Relaxed structures: Ta4NbVN6

One point defect at a time was put into Ta4NbVN6: V-on-Ta antisite (site 1 of 3); V-on-Ta antisite (site 3 of 3). The perfect cell has 36 atoms. Its lattice was held, and the atoms relaxed.

A neutral V-on-Ta antisite (site 1 of 3) in Ta4NbVN6 (P-6), 36-atom cell, relaxed in r2SCAN:
{"group": "R3", "cell": {"a": 8.945, "c": 17.215}, "sites": [["N", "9b", 0.0717, 0.538, 0.2482], ["N", "9b", 0.072, 0.538, 0.0849], ["N", "9b", 0.0722, 0.5383, 0.4184], ["N", "9b", 0.0724, 0.5382, 0.5819], ["N", "9b", 0.0727, 0.5387, 0.915], ["N", "9b", 0.0814, 0.5429, 0.7516], ["Nb", "9b", 0.0011, 0.3343, 0.6669], ["Ta", "3a", 0, 0, 0.2491], ["Ta", "3a", 0, 0, 0.4163], ["Ta", "3a", 0, 0, 0.5835], ["Ta", "3a", 0, 0, 0.7502], ["Ta", "3a", 0, 0, 0.9174], ["Ta", "9b", 0, 0.6678, 0.0004], ["Ta", "9b", 0.0001, 0.332, 0.1663], ["V", "3a", 0, 0, 0.0827], ["V", "9b", 0.0009, 0.6668, 0.8331]]}

A neutral V-on-Ta antisite (site 1 of 3) in Ta4NbVN6 (P-6), 36-atom cell, relaxed in PBEsol:
{"group": "R3", "cell": {"a": 8.903, "c": 17.112}, "sites": [["N", "9b", 0.0708, 0.5379, 0.2481], ["N", "9b", 0.071, 0.5379, 0.085], ["N", "9b", 0.0712, 0.5382, 0.4185], ["N", "9b", 0.0713, 0.538, 0.5818], ["N", "9b", 0.0716, 0.5385, 0.915], ["N", "9b", 0.0808, 0.5429, 0.7517], ["Nb", "9b", 0.0011, 0.3343, 0.6669], ["Ta", "3a", 0, 0, 0.2488], ["Ta", "3a", 0, 0, 0.4164], ["Ta", "3a", 0, 0, 0.5833], ["Ta", "3a", 0, 0, 0.7504], ["Ta", "3a", 0, 0, 0.9172], ["Ta", "9b", 0, 0.6678, 0.0004], ["Ta", "9b", 0.0002, 0.3321, 0.1664], ["V", "3a", 0, 0, 0.0831], ["V", "9b", 0.0009, 0.6668, 0.8332]]}

A neutral V-on-Ta antisite (site 3 of 3) in Ta4NbVN6 (P-6), 36-atom cell, relaxed in r2SCAN:
{"group": "R3", "cell": {"a": 8.945, "c": 17.215}, "sites": [["N", "9b", 0.0709, 0.2031, 0.9134], ["N", "9b", 0.0712, 0.2032, 0.7534], ["N", "9b", 0.0719, 0.2048, 0.5821], ["N", "9b", 0.0721, 0.2043, 0.0843], ["N", "9b", 0.0721, 0.2053, 0.4186], ["N", "9b", 0.0724, 0.2049, 0.2483], ["Nb", "3a", 0, 0, 0.3334], ["Nb", "3a", 0, 0, 0.6691], ["Nb", "3a", 0, 0, 0.9975], ["Ta", "3a", 0, 0, 0.1661], ["Ta", "3a", 0, 0, 0.5006], ["Ta", "9b", 0.0003, 0.3336, 0.3333], ["Ta", "9b", 0.0004, 0.6685, 0.9169], ["Ta", "9b", 0.0006, 0.6684, 0.7498], ["V", "3a", 0, 0, 0.8333], ["V", "9b", 0.0007, 0.3361, 0.5]]}

A neutral V-on-Ta antisite (site 3 of 3) in Ta4NbVN6 (P-6), 36-atom cell, relaxed in PBEsol:
{"group": "R3", "cell": {"a": 8.903, "c": 17.112}, "sites": [["N", "9b", 0.0695, 0.2022, 0.913], ["N", "9b", 0.0699, 0.2023, 0.7537], ["N", "9b", 0.071, 0.2046, 0.582], ["N", "9b", 0.0711, 0.2042, 0.0844], ["N", "9b", 0.0711, 0.2051, 0.4186], ["N", "9b", 0.0714, 0.2048, 0.2482], ["Nb", "3a", 0, 0, 0.3333], ["Nb", "3a", 0, 0, 0.669], ["Nb", "3a", 0, 0, 0.9976], ["Ta", "3a", 0, 0, 0.1661], ["Ta", "3a", 0, 0, 0.5005], ["Ta", "9b", 0.0002, 0.3331, 0.6667], ["Ta", "9b", 0.0004, 0.6686, 0.9166], ["Ta", "9b", 0.0006, 0.6684, 0.75], ["V", "3a", 0, 0, 0.8333], ["V", "9b", 0.0009, 0.3356, 0.5]]}
